Relaxed structures: Pb3SnS3Se

In Pb3SnS3Se, every Sn atom was replaced by Mg or Ge. Each began in the structure of Pb3SnS3Se, and the atoms and the lattice relaxed within its symmetry.

Pb3SnS3Se (R3m), relaxed in optB88-vdW (VASP):
{"group": "R3m", "cell": {"a": 4.243, "c": 41.583}, "sites": [["Pb", "3a", 0, 0, 0.1266], ["Pb", "3a", 0, 0, 0.3773], ["Pb", "3a", 0, 0, 0.6215], ["S", "3a", 0, 0, 0.2469], ["S", "3a", 0, 0, 0.5018], ["S", "3a", 0, 0, 0.7522], ["Se", "3a", 0, 0, 0.9996], ["Sn", "3a", 0, 0, 0.8741]]}

Pb3MgS3Se (R3m), relaxed in HSE06 (our DFT code):
{"group": "R3m", "cell": {"a": 4.106, "c": 40.955}, "sites": [["Mg", "3a", 0, 0, 0.8743], ["Pb", "3a", 0, 0, 0.1302], ["Pb", "3a", 0, 0, 0.3774], ["Pb", "3a", 0, 0, 0.6183], ["S", "3a", 0, 0, 0.2406], ["S", "3a", 0, 0, 0.5078], ["S", "3a", 0, 0, 0.7537], ["Se", "3a", 0, 0, 0.9978]]}

Pb3MgS3Se (R3m), relaxed in optB88-vdW (VASP):
{"group": "R3m", "cell": {"a": 4.114, "c": 41.187}, "sites": [["Mg", "3a", 0, 0, 0.8742], ["Pb", "3a", 0, 0, 0.1303], ["Pb", "3a", 0, 0, 0.3774], ["Pb", "3a", 0, 0, 0.6181], ["S", "3a", 0, 0, 0.2402], ["S", "3a", 0, 0, 0.5081], ["S", "3a", 0, 0, 0.7538], ["Se", "3a", 0, 0, 0.9977]]}

Pb3GeS3Se (R3m), unstable to distortion according to a learned potential, relaxed in HSE06 (our DFT code):
{"group": "R3m", "cell": {"a": 4.143, "c": 41.358}, "sites": [["Ge", "3a", 0, 0, 0.8724], ["Pb", "3a", 0, 0, 0.1275], ["Pb", "3a", 0, 0, 0.3752], ["Pb", "3a", 0, 0, 0.6168], ["S", "3a", 0, 0, 0.2449], ["S", "3a", 0, 0, 0.5081], ["S", "3a", 0, 0, 0.7554], ["Se", "3a", 0, 0, 0.9998]]}

Pb3GeS3Se (R3m), unstable to distortion according to a learned potential, relaxed in optB88-vdW (VASP):
{"group": "R3m", "cell": {"a": 4.173, "c": 41.11}, "sites": [["Ge", "3a", 0, 0, 0.8741], ["Pb", "3a", 0, 0, 0.1293], ["Pb", "3a", 0, 0, 0.3773], ["Pb", "3a", 0, 0, 0.6188], ["S", "3a", 0, 0, 0.2431], ["S", "3a", 0, 0, 0.5056], ["S", "3a", 0, 0, 0.7535], ["Se", "3a", 0, 0, 0.9983]]}

Pb3GeS3Se (R3m), held on the lattice of Pb3SnS3Se, relaxed in HSE06 (our DFT code):
{"group": "R3m", "cell": {"a": 4.225, "c": 41.67}, "sites": [["Ge", "3a", 0, 0, 0.8715], ["Pb", "3a", 0, 0, 0.1263], ["Pb", "3a", 0, 0, 0.3741], ["Pb", "3a", 0, 0, 0.6159], ["S", "3a", 0, 0, 0.2463], ["S", "3a", 0, 0, 0.5089], ["S", "3a", 0, 0, 0.7563], ["Se", "3a", 0, 0, 0.0007]]}

Pb3GeS3Se (R3m), held on the lattice of Pb3SnS3Se, relaxed in optB88-vdW (VASP):
{"group": "R3m", "cell": {"a": 4.243, "c": 41.596}, "sites": [["Ge", "3a", 0, 0, 0.1275], ["Pb", "3a", 0, 0, 0.3825], ["Pb", "3a", 0, 0, 0.6242], ["Pb", "3a", 0, 0, 0.8724], ["S", "3a", 0, 0, 0.2451], ["S", "3a", 0, 0, 0.493], ["S", "3a", 0, 0, 0.755], ["Se", "3a", 0, 0, 0.0003]]}
